Computed properties of Au3Ag8 (C2/m)

The starting structure is a calculated one from the Alexandria database (agm005536358).

How was it computed?
r2SCAN: meta-GGA DFT (our DFT code), gave the structure
PBEsol: plane-wave DFT (our DFT code), relaxed for itself
SevenNet-l3i5: machine-learned potential, relaxed for itself

Computing times, on virtual CPUs of a shared AMD EPYC server
Method | k-points | One run
r2SCAN (our DFT code) | 9×9×4 | 2.1 min on 2 CPUs
r2SCAN (VASP) | 9×9×4 | not given
PBEsol (our DFT code) | 9×9×4 | 95 s on 1 CPU
r2SCAN-L (VASP) | 9×9×4 | not given
r2SCAN+SOC (our DFT code) | 9×9×4 | 98 s on 6 CPUs
HSE06 (our DFT code) | 9×9×4 | 69 s on 16 CPUs
HISS (our DFT code) | 9×9×4 | 72 s on 16 CPUs
SevenNet-l3i5 | n/a | under 1 s on 1 CPU
One run is the wall time to compute the 11-atom cell from scratch, at fixed geometry with those k-points, plus any analysis of its bands, orbitals and charges, which differs between methods.

The density of states is a broadened average over interpolated bands, and can be 20% or more from the value at the Fermi level itself.

What does the calculation predict?
Property | r2SCAN | PBEsol | SevenNet-l3i5
Formation energy (eV/atom) | −0.061 | −0.046 | −0.041
Volume per atom (Å³) | 17.33 | 16.71 | 18.10
Bulk modulus (GPa) | n/a | 134 | 105
Density of states within 0.4 eV of E_F (states/eV per atom) | 0.25 | 0.26 | n/a
Shear modulus (GPa) | n/a | 36 | 22
Debye temperature from elasticity (K) | n/a | 216 | 173
Highest phonon at Γ (cm⁻¹) | n/a | 166 | 147

It has no band gap in r2SCAN. It has none in HSE06 or HISS either.

What is known of its stability?
At 0 K, PBEsol finds no imaginary vibration at the zone centre.

Where are the atoms?
The crystal is monoclinic (C2/m). Its primitive cell in extended XYZ format, in Å:
11
Lattice="4.5915 -2.0574 -0.0494 4.5915 2.0574 -0.0494 -2.6611 0 10.1193" pbc="T T T"
Ag 0.941 0 2.74
Ag 5.581 0 7.28
Ag 0.084 0 9.168
Ag 6.438 0 0.852
Ag 1.889 0 5.485
Ag 4.633 0 4.535
Ag 3.688 0 1.792
Ag 2.834 0 8.229
Au 0 0 0
Au -0.851 0 6.431
Au 7.373 0 3.589